Relaxed structures: GeSiCSn

Films of GeSiCSn with (11-20) faces were cut to different thicknesses. Each has the bulk's composition, and bare surfaces. Indices refer to the conventional cell of the ordered crystal (R3m). The in-plane lattice was held at the bulk's, and all atoms relaxed.

GeSiCSn (R3m), relaxed in PBE (Quantum ESPRESSO):
{"group": "R3m", "cell": {"a": 3.768, "c": 18.549}, "sites": [["C", "3a", 0, 0, 0.6161], ["Ge", "3a", 0, 0, 0.1318], ["Si", "3a", 0, 0, 0.5138], ["Sn", "3a", 0, 0, 0.9883]]}

The (11-20) surface of GeSiCSn (R3m), 3.8 Å film, relaxed in PBE (Quantum ESPRESSO):
8
Lattice="6.5546 0 0 -2.1655 6.1557 0 0 0 14.8843" pbc="T T F"
Ge 1.059 4.102 5.98
C 5.11 0.776 6.824
Si 3.533 0.026 7.228
Sn -0.938 2.79 7.236
Sn -2.021 5.868 7.648
Si 2.45 3.104 7.657
C 4.027 3.854 8.06
Ge 2.141 1.024 8.904

The (11-20) surface of GeSiCSn (R3m), 5.7 Å film, relaxed in PBE (Quantum ESPRESSO):
12
Lattice="6.5546 0 0 -2.1655 6.1557 0 0 0 16.7686" pbc="T T F"
Ge 1.416 3.71 6.009
C 5.124 0.844 6.689
Sn 5.373 2.98 6.718
Si 1.467 6.036 6.749
Ge 2.187 0.955 8.384
Si 2.276 3.409 8.384
C 4.109 3.899 8.384
Sn 4.126 6.149 8.384
Si 1.467 6.036 10.02
C 5.124 0.844 10.08
Sn 5.373 2.98 10.051
Ge 1.416 3.71 10.759

The (11-20) surface of GeSiCSn (R3m), 7.5 Å film, relaxed in PBE (Quantum ESPRESSO):
16
Lattice="6.5546 0 0 -2.1655 6.1557 0 0 0 18.6529" pbc="T T F"
Ge 1.405 3.776 5.929
C 5.171 0.804 6.778
Si 1.463 6.051 6.806
Sn 5.481 2.935 6.854
Si 2.327 3.294 8.223
C 4.123 3.852 8.345
Ge 2.202 0.901 8.419
Sn 4.134 6.089 8.408
Sn 5.217 3.011 10.245
Ge 1.119 3.979 10.233
C 5.206 0.774 10.308
Si 3.41 0.216 10.43
Si 2.546 2.973 11.847
Sn 4.398 6.012 11.799
C 4.088 3.882 11.875
Ge 2.487 0.698 12.724
